Monoclinic LaBi3Fe4O12 from first principles

The starting structure is Materials Project mp-1222983.

Method
VASP relaxed the atoms and the lattice in PBE+U, with PBE PAW potentials (O, Fe_pv, La, Bi), a 520 eV cutoff, Gaussian smearing of 0.05 eV, U = 5.3 eV on Fe d and 4×3×4 k-points along the computed cell's own vectors. r2SCAN was run once at that geometry, with no U, from the same starting spins. The spins are collinear and spin–orbit coupling is left out, so no moment has an orbital part. An atom's moment is the part within a sphere round it, so the atoms' moments needn't add up to the cell's. In a test, such moments on V to Ni lay typically 0.2 to 0.4 μB from measured ordered moments. In a test, a search of spin orders like the one below ended with antiparallel spins for three in four known antiferromagnets, and with parallel ones for seven in eight ferromagnets.

Computing times, on virtual CPUs of a shared Intel Xeon server
Method | k-points | Work | Runs | Total CPU time
PBE+U (VASP) | 4×3×4 | 1 cell of 20 atoms, relaxed | 6 | 2.3 h
r2SCAN (VASP) | 4×3×4 | 1 cell of 20 atoms, fixed geometry | 1 | 71 min
A total includes any relaxation, mostly from another method's geometry, and further runs for band edges, spin states, other properties or references, whose cells and meshes can differ.

The PBE+U formation energy is against the pure elements, each relaxed by the same method but with no U on Fe. It includes the fitted corrections of Wang et al. (2021) that the Materials Project uses: −0.687 eV for each O and −2.256 eV for each Fe. In a test on known compounds, such values lay typically 0.05 eV per atom from measured enthalpies, and over 0.18 in one case of ten. It doesn't show whether the crystal is stable against other compounds.

Structure
The crystal is monoclinic (Pm). Its 20-atom cell in extended XYZ format, in Å:
20
Lattice="5.5044 0 0.003 0 7.8842 0 -0.0442 0 5.7005" pbc="T T T"
O 1.051 1.604 4.56
O 1.634 6.281 1.697
O 4.389 5.582 1.161
O 3.824 2.355 4.003
O 4.389 2.302 1.161
O 3.824 5.529 4.003
O 1.051 6.28 4.56
O 1.634 1.604 1.697
O 3.236 0 5.511
O 4.955 0 2.702
O 2.307 3.942 0.144
O 0.495 3.942 2.99
Fe 5.471 1.959 2.849
Fe 2.757 5.92 0.006
Fe 5.471 5.925 2.849
Fe 2.757 1.965 0.006
La 5.396 3.942 5.437
Bi 2.675 0 3.146
Bi 0.056 0 0.294
Bi 2.776 3.942 2.561

Spin moments in μB, in the same order of atoms:
PBE+U: 0.00 0.00 0.00 0.00 0.00 0.00 0.00 0.00 0.00 0.00 0.00 0.00 4.22 4.22 −4.22 −4.22 0.00 0.00 0.00 0.00
r2SCAN: 0.00 0.00 0.00 0.01 0.00 −0.01 0.00 0.00 0.00 0.00 0.00 0.00 4.01 4.01 −4.01 −4.01 0.00 0.00 0.00 0.00

Results
Net spin moment of the 20-atom cell: PBE+U gives 0.00 μB, r2SCAN gives 0.00 μB
Formation energy: PBE+U gives −1.970 eV/atom
Volume: PBE+U gives 12.37 Å³ per atom

In PBE+U the state given has antiparallel spins that cancel, and a gap at the computed k-points. Its spins started with sizes of 5 μB on Fe. The crystal was first relaxed from a start with parallel spins, and two other patterns of signs were then tried at that geometry. The lower lay 171 meV per atom of Fe below the first state, so it was relaxed in its turn and is the one given. The first had parallel spins, with a net moment of 20.00 μB for this cell. An order that wasn't tried may lie lower. The relaxation kept the symmetry of the atoms and their starting spins. Any distortions of under 0.02 Å were then averaged out.